Relaxed structures: WPtCu

One point defect at a time was put into WPtCu: Cu-on-W antisite; Pt vacancy; H interstitial. The perfect cell has 54 atoms. Its lattice was held, and the atoms relaxed.

A neutral Cu-on-W antisite in WPtCu (P4/nmm), 54-atom cell, relaxed in r2SCAN:
{"group": "P4mm", "cell": {"a": 8.261, "c": 11.222}, "sites": [["Cu", "1a", 0, 0, 0.5649], ["Cu", "1b", 0.5, 0.5, 0.0831], ["Cu", "1b", 0.5, 0.5, 0.4315], ["Cu", "4d", 0.1688, 0.1688, 0.4308], ["Cu", "4d", 0.3345, 0.3345, 0.569], ["Cu", "4e", 0, 0.334, 0.5683], ["Cu", "4f", 0.1667, 0.5, 0.4321], ["Pt", "1a", 0, 0, 0.2675], ["Pt", "1b", 0.5, 0.5, 0.734], ["Pt", "4d", 0.1668, 0.1668, 0.7327], ["Pt", "4d", 0.3357, 0.3357, 0.2669], ["Pt", "4e", 0, 0.3337, 0.2669], ["Pt", "4f", 0.1675, 0.5, 0.7338], ["W", "1a", 0, 0, 0.9033], ["W", "4d", 0.1675, 0.1675, 0.0976], ["W", "4d", 0.3333, 0.3333, 0.9069], ["W", "4e", 0, 0.333, 0.9028], ["W", "4f", 0.1663, 0.5, 0.0961]]}

A neutral Cu-on-W antisite in WPtCu (P4/nmm), 54-atom cell, relaxed in PBEsol:
{"group": "P4mm", "cell": {"a": 8.23, "c": 11.163}, "sites": [["Cu", "1a", 0, 0, 0.5653], ["Cu", "1b", 0.5, 0.5, 0.083], ["Cu", "1b", 0.5, 0.5, 0.4316], ["Cu", "4d", 0.1687, 0.1687, 0.4303], ["Cu", "4d", 0.3342, 0.3342, 0.5692], ["Cu", "4e", 0, 0.3336, 0.5687], ["Cu", "4f", 0.1664, 0.5, 0.4319], ["Pt", "1a", 0, 0, 0.2673], ["Pt", "1b", 0.5, 0.5, 0.734], ["Pt", "4d", 0.1668, 0.1668, 0.733], ["Pt", "4d", 0.3357, 0.3357, 0.2671], ["Pt", "4e", 0, 0.3339, 0.2663], ["Pt", "4f", 0.1674, 0.5, 0.7339], ["W", "1a", 0, 0, 0.9035], ["W", "4d", 0.1676, 0.1676, 0.0975], ["W", "4d", 0.3333, 0.3333, 0.9067], ["W", "4e", 0, 0.3332, 0.9031], ["W", "4f", 0.1675, 0.5, 0.0961]]}

A neutral Pt vacancy in WPtCu (P4/nmm), 54-atom cell, relaxed in r2SCAN:
{"group": "P4mm", "cell": {"a": 8.261, "c": 11.222}, "sites": [["Cu", "1a", 0, 0, 0.5695], ["Cu", "1b", 0.5, 0.5, 0.4305], ["Cu", "4d", 0.1669, 0.1669, 0.4333], ["Cu", "4d", 0.3375, 0.3375, 0.5713], ["Cu", "4e", 0, 0.3354, 0.5693], ["Cu", "4f", 0.1677, 0.5, 0.4326], ["Pt", "1a", 0, 0, 0.2659], ["Pt", "4d", 0.1683, 0.1683, 0.7326], ["Pt", "4d", 0.3329, 0.3329, 0.2669], ["Pt", "4e", 0, 0.3331, 0.2666], ["Pt", "4f", 0.1744, 0.5, 0.7331], ["W", "1a", 0, 0, 0.9014], ["W", "1b", 0.5, 0.5, 0.0988], ["W", "4d", 0.1671, 0.1671, 0.0953], ["W", "4d", 0.3364, 0.3364, 0.901], ["W", "4e", 0, 0.3338, 0.9019], ["W", "4f", 0.167, 0.5, 0.0961]]}

A neutral Pt vacancy in WPtCu (P4/nmm), 54-atom cell, relaxed in PBEsol:
{"group": "P4mm", "cell": {"a": 8.23, "c": 11.163}, "sites": [["Cu", "1a", 0, 0, 0.5695], ["Cu", "1b", 0.5, 0.5, 0.43], ["Cu", "4d", 0.1672, 0.1672, 0.4332], ["Cu", "4d", 0.3381, 0.3381, 0.5719], ["Cu", "4e", 0, 0.3354, 0.5695], ["Cu", "4f", 0.1679, 0.5, 0.4323], ["Pt", "1a", 0, 0, 0.266], ["Pt", "4d", 0.1682, 0.1682, 0.7325], ["Pt", "4d", 0.3329, 0.3329, 0.2667], ["Pt", "4e", 0, 0.333, 0.2665], ["Pt", "4f", 0.1738, 0.5, 0.7333], ["W", "1a", 0, 0, 0.9013], ["W", "1b", 0.5, 0.5, 0.0985], ["W", "4d", 0.167, 0.167, 0.0952], ["W", "4d", 0.3362, 0.3362, 0.9012], ["W", "4e", 0, 0.3337, 0.902], ["W", "4f", 0.1669, 0.5, 0.0961]]}

A neutral H interstitial in WPtCu (P4/nmm), 54-atom cell, relaxed in r2SCAN:
55
Lattice="8.2611 0 0 0 8.2611 0 0 0 11.2224" pbc="T T T"
W 1.405 0.022 1.08
W 4.156 0.023 1.083
W 6.906 0.022 1.081
W 1.405 2.782 1.08
W 4.156 2.78 1.083
W 6.906 2.782 1.081
W 1.403 5.532 1.083
W 4.156 5.532 1.086
W 6.908 5.532 1.083
Pt 0.025 1.402 2.977
Pt 2.779 1.402 2.986
Pt 5.532 1.402 2.987
Pt 0.025 4.156 2.986
Pt 2.778 4.155 2.991
Pt 5.533 4.155 2.991
Pt 0.025 6.909 2.986
Pt 2.778 6.91 2.991
Pt 5.533 6.91 2.991
H 0.027 1.402 4.728
Cu 4.156 0.024 4.846
Cu 4.156 2.78 4.846
Cu 1.403 5.532 4.846
Cu 4.156 5.532 4.837
Cu 6.908 5.532 4.846
Cu 1.437 2.814 4.868
Cu 6.874 2.814 4.868
Cu 1.437 8.251 4.868
Cu 6.874 8.251 4.868
Cu 0.025 1.402 6.442
Cu 2.797 1.402 6.387
Cu 5.514 1.402 6.387
Cu 0.025 4.174 6.387
Cu 2.791 4.167 6.385
Cu 5.521 4.167 6.385
Cu 0.025 6.891 6.387
Cu 2.791 6.897 6.385
Cu 5.521 6.897 6.385
Pt 1.406 0.021 8.226
Pt 4.156 0.024 8.233
Pt 6.905 0.021 8.227
Pt 1.406 2.783 8.226
Pt 4.156 2.779 8.233
Pt 6.905 2.783 8.227
Pt 1.403 5.532 8.233
Pt 4.156 5.532 8.233
Pt 6.909 5.532 8.233
W 0.025 1.402 10.126
W 2.777 1.402 10.135
W 5.534 1.402 10.135
W 0.025 4.154 10.135
W 2.779 4.156 10.134
W 5.532 4.156 10.134
W 0.025 6.911 10.135
W 2.779 6.909 10.134
W 5.532 6.909 10.134

A neutral H interstitial in WPtCu (P4/nmm), 54-atom cell, relaxed in PBEsol:
55
Lattice="8.2303 0 0 0 8.2303 0 0 0 11.1633" pbc="T T T"
W 1.401 0.021 1.073
W 4.14 0.023 1.077
W 6.88 0.021 1.073
W 1.401 2.772 1.073
W 4.14 2.77 1.077
W 6.88 2.772 1.073
W 1.398 5.512 1.077
W 4.14 5.512 1.08
W 6.882 5.512 1.077
Pt 0.025 1.397 2.952
Pt 2.769 1.397 2.971
Pt 5.511 1.397 2.971
Pt 0.025 4.141 2.971
Pt 2.767 4.139 2.976
Pt 5.513 4.139 2.976
Pt 0.025 6.883 2.971
Pt 2.767 6.885 2.976
Pt 5.513 6.885 2.976
H 0.026 1.397 4.716
Cu 4.14 0.024 4.818
Cu 1.425 2.797 4.837
Cu 4.14 2.769 4.818
Cu 6.855 2.797 4.837
Cu 1.397 5.512 4.818
Cu 4.14 5.512 4.809
Cu 6.883 5.512 4.818
Cu 1.425 8.226 4.837
Cu 6.855 8.226 4.837
Cu 0.025 1.397 6.418
Cu 2.785 1.397 6.355
Cu 5.495 1.397 6.355
Cu 0.025 4.157 6.355
Cu 2.779 4.15 6.352
Cu 5.502 4.15 6.352
Cu 0.025 6.867 6.355
Cu 2.779 6.873 6.352
Cu 5.502 6.873 6.352
Pt 1.401 0.02 8.185
Pt 4.14 0.024 8.189
Pt 6.879 0.02 8.185
Pt 1.401 2.773 8.185
Pt 4.14 2.769 8.189
Pt 6.879 2.773 8.185
Pt 1.398 5.512 8.189
Pt 4.14 5.512 8.189
Pt 6.883 5.512 8.189
W 0.025 1.397 10.074
W 2.767 1.397 10.083
W 5.513 1.397 10.083
W 0.025 4.139 10.083
W 2.769 4.141 10.082
W 5.511 4.141 10.082
W 0.025 6.885 10.083
W 2.769 6.882 10.082
W 5.511 6.882 10.082
